Relaxed structures: Rb2CaSn2Se4

Films of Rb2CaSn2Se4 with (010) faces were cut to different thicknesses. Each has the bulk's composition, and bare surfaces. Indices refer to the conventional cell of the ordered crystal (C2/m). The in-plane lattice was held at the bulk's, and all atoms relaxed.

Rb2CaSn2Se4 (C2/m), relaxed in r2SCAN (VASP):
{"group": "C2/m", "cell": {"a": 17.746, "b": 4.201, "c": 8.808, "beta": 117.94}, "sites": [["Ca", "2a", 0, 0, 0], ["Rb", "4i", 0.1161, 0, 0.5449], ["Se", "4i", 0.0382, 0.5, 0.7976], ["Se", "4i", 0.1842, 0, 0.246], ["Sn", "4i", 0.1948, 0.5, 0.0509]]}

The (010) surface of Rb2CaSn2Se4 (C2/m), 4.2 Å film, relaxed in r2SCAN (VASP):
18
Lattice="15.6879 0.0215 0 -0.2924 8.8009 0 0 0 15.0785" pbc="T T F"
Se 1.059 2.154 5.625
Se 14.337 6.668 5.625
Rb 13.391 3.368 5.812
Rb 2.004 5.455 5.812
Sn 3.243 1.23 6.587
Sn 12.152 7.592 6.587
Se 10.22 3.683 7.003
Se 5.175 5.139 7.003
Ca 0 0 7.125
Ca 7.698 4.411 7.954
Se 13.165 0.75 8.076
Se 2.23 8.073 8.076
Sn 4.455 3.181 8.492
Sn 10.941 5.642 8.492
Rb 9.994 1.065 9.266
Rb 5.401 7.757 9.266
Se 6.639 2.257 9.453
Se 8.757 6.566 9.453

The (010) surface of Rb2CaSn2Se4 (C2/m), 4.2 Å film, relaxed in PBEsol (GPAW):
18
Lattice="15.4808 -0.0033 0 -0.3022 8.6763 0 0 0 15.0785" pbc="T T F"
Se 1.04 2.122 5.589
Se 14.139 6.551 5.589
Rb 13.207 3.301 5.821
Rb 1.972 5.372 5.821
Sn 3.212 1.212 6.578
Sn 11.966 7.461 6.578
Se 10.081 3.591 7.014
Se 5.097 5.082 7.014
Ca 0 0 7.104
Ca 7.589 4.337 7.975
Se 12.989 0.742 8.064
Se 2.19 7.931 8.064
Sn 4.377 3.125 8.5
Sn 10.801 5.548 8.5
Rb 9.863 1.032 9.257
Rb 5.315 7.641 9.257
Se 6.549 2.214 9.49
Se 8.629 6.459 9.49

The (010) surface of Rb2CaSn2Se4 (C2/m), 6.2 Å film, relaxed in r2SCAN (VASP) (doubtful: the cell's symmetry or starting geometry may have kept it from a lower structure):
27
Lattice="15.6879 0.0215 0 -0.2924 8.8009 0 0 0 17.157" pbc="T T F"
Se 10.447 4.082 6.446
Se 4.948 4.741 6.446
Rb 9.981 0.799 6.611
Sn 2.914 1.452 6.622
Se 0.573 2.207 6.634
Se 14.822 6.616 6.634
Sn 12.482 7.37 6.622
Rb 5.414 8.023 6.611
Ca 7.698 4.411 6.809
Ca 0 0 8.578
Se 12.76 0.513 8.578
Se 7.175 2.122 8.578
Sn 4.727 3.231 8.578
Rb 13.765 3.77 8.578
Rb 1.63 5.053 8.578
Sn 10.668 5.591 8.578
Se 8.221 6.7 8.578
Se 2.636 8.31 8.578
Ca 7.698 4.411 10.348
Rb 9.981 0.799 10.546
Sn 2.914 1.452 10.535
Se 0.573 2.207 10.523
Se 14.822 6.616 10.523
Sn 12.482 7.37 10.535
Rb 5.414 8.023 10.546
Se 10.447 4.082 10.711
Se 4.948 4.741 10.711

The (010) surface of Rb2CaSn2Se4 (C2/m), 6.2 Å film, relaxed in PBEsol (GPAW) (doubtful: the cell's symmetry or starting geometry may have kept it from a lower structure):
27
Lattice="15.4808 -0.0033 0 -0.3022 8.6763 0 0 0 17.157" pbc="T T F"
Se 10.318 4.025 6.433
Se 4.86 4.648 6.433
Rb 9.863 0.777 6.616
Sn 2.891 1.45 6.644
Sn 12.287 7.223 6.644
Rb 5.315 7.896 6.616
Se 0.547 2.198 6.665
Se 14.632 6.475 6.665
Ca 7.589 4.337 6.818
Ca 0 0 8.578
Se 12.576 0.5 8.578
Se 7.107 2.066 8.578
Sn 4.668 3.162 8.578
Rb 13.561 3.705 8.578
Rb 1.618 4.968 8.578
Sn 10.51 5.511 8.578
Se 8.072 6.607 8.578
Se 2.602 8.173 8.578
Ca 7.589 4.337 10.339
Rb 9.863 0.777 10.541
Sn 2.891 1.45 10.512
Se 0.547 2.198 10.492
Se 14.632 6.475 10.492
Sn 12.287 7.223 10.512
Rb 5.315 7.896 10.541
Se 10.318 4.025 10.724
Se 4.86 4.648 10.724

The (010) surface of Rb2CaSn2Se4 (C2/m), 8.3 Å film, relaxed in r2SCAN (VASP):
36
Lattice="15.6879 0.0215 0 -0.2924 8.8009 0 0 0 19.2354" pbc="T T F"
Rb 13.596 3.443 6.032
Rb 1.799 5.38 6.032
Se 10.371 3.74 6.323
Se 5.025 5.082 6.323
Se 0.826 2.027 6.425
Se 14.57 6.796 6.425
Sn 3.194 1.257 6.787
Ca 7.698 4.411 6.781
Sn 12.201 7.565 6.787
Rb 9.724 0.932 8.201
Rb 5.671 7.89 8.201
Ca 0 0 8.433
Sn 4.597 3.485 8.354
Sn 10.798 5.338 8.354
Se 6.927 2.4 8.622
Se 8.469 6.422 8.622
Se 12.901 0.716 8.699
Se 2.494 8.107 8.699
Se 10.485 3.717 10.536
Se 4.911 5.105 10.536
Se 0.771 2.011 10.613
Se 14.625 6.811 10.613
Ca 7.698 4.411 10.802
Sn 3.1 0.927 10.881
Sn 12.295 7.896 10.881
Rb 13.661 3.5 11.035
Rb 1.734 5.322 11.035
Sn 4.504 3.154 12.449
Sn 10.892 5.669 12.449
Ca 0 0 12.454
Se 6.872 2.385 12.811
Se 8.524 6.438 12.811
Se 13.015 0.693 12.912
Se 2.381 8.13 12.912
Rb 9.789 0.99 13.204
Rb 5.606 7.832 13.204

The (010) surface of Rb2CaSn2Se4 (C2/m), 8.3 Å film, relaxed in PBEsol (GPAW):
36
Lattice="15.4808 -0.0033 0 -0.3022 8.6763 0 0 0 19.2354" pbc="T T F"
Rb 13.421 3.4 6.126
Rb 1.757 5.273 6.126
Se 0.825 1.966 6.332
Se 14.354 6.707 6.332
Se 10.233 3.736 6.378
Se 4.946 4.937 6.378
Sn 3.187 1.241 6.786
Sn 11.991 7.432 6.786
Ca 7.589 4.337 6.929
Rb 9.595 0.911 8.126
Rb 5.584 7.762 8.126
Ca 0 0 8.348
Sn 4.514 3.394 8.453
Sn 10.664 5.279 8.453
Se 12.725 0.724 8.66
Se 2.454 7.949 8.66
Se 6.846 2.322 8.757
Se 8.332 6.351 8.757
Se 0.743 2.014 10.478
Se 14.435 6.659 10.478
Se 10.345 3.609 10.575
Se 4.833 5.064 10.575
Sn 3.075 0.943 10.783
Sn 12.104 7.73 10.783
Ca 7.589 4.337 10.887
Rb 13.475 3.422 11.109
Rb 1.704 5.251 11.109
Ca 0 0 12.306
Sn 4.402 3.095 12.45
Sn 10.777 5.578 12.45
Se 12.837 0.597 12.857
Se 6.764 2.37 12.903
Se 8.414 6.303 12.903
Se 2.341 8.076 12.857
Rb 9.649 0.933 13.109
Rb 5.53 7.74 13.109
